Relaxed structures: Cs2SnCl6

In Cs2SnCl6, a fraction x of the Cl atoms was replaced by Br. Every composition used one cell of 9 atoms with 6 of these sites, and the atoms and the lattice relaxed.

Cs2SnCl6 (Fm-3m), relaxed in optB88-vdW (CP2K):
{"group": "Fm-3m", "cell": {"a": 10.358}, "sites": [["Cl", "24e", 0, 0, 0.2414], ["Cs", "8c", 0.25, 0.25, 0.25], ["Sn", "4a", 0, 0, 0]]}

Cs2SnBr2Cl4 (I4/mmm), relaxed in optB88-vdW (CP2K):
{"group": "I4/mmm", "cell": {"a": 7.547, "c": 10.287}, "sites": [["Br", "4e", 0, 0, 0.2588], ["Cl", "8h", 0.2355, 0.2355, 0], ["Cs", "4d", 0, 0.5, 0.25], ["Sn", "2a", 0, 0, 0]]}

Cs2SnBr4Cl2 (I4/mmm), relaxed in r2SCAN (VASP):
{"group": "I4/mmm", "cell": {"a": 7.629, "c": 10.89}, "sites": [["Br", "8h", 0.243, 0.243, 0], ["Cl", "4e", 0, 0, 0.2268], ["Cs", "4d", 0, 0.5, 0.25], ["Sn", "2a", 0, 0, 0]]}

Cs2SnBr4Cl2 (I4/mmm), relaxed in optB88-vdW (CP2K):
{"group": "I4/mmm", "cell": {"a": 7.574, "c": 10.754}, "sites": [["Br", "8h", 0.25, 0.25, 0], ["Cl", "4e", 0, 0, 0.2345], ["Cs", "4d", 0, 0.5, 0.25], ["Sn", "2a", 0, 0, 0]]}

Cs2SnBr5Cl (I4mm), relaxed in optB88-vdW (CP2K):
{"group": "I4mm", "cell": {"a": 7.639, "c": 10.826}, "sites": [["Br", "2a", 0, 0, 0.7538], ["Br", "8c", 0.2484, 0.2484, 0.0014], ["Cl", "2a", 0, 0, 0.2351], ["Cs", "4b", 0, 0.5, 0.2513], ["Sn", "2a", 0, 0, 0.0027]]}

Cs2SnBr6 (Fm-3m), relaxed in optB88-vdW (CP2K):
{"group": "Fm-3m", "cell": {"a": 10.885}, "sites": [["Br", "24e", 0, 0, 0.2471], ["Cs", "8c", 0.25, 0.25, 0.25], ["Sn", "4a", 0, 0, 0]]}
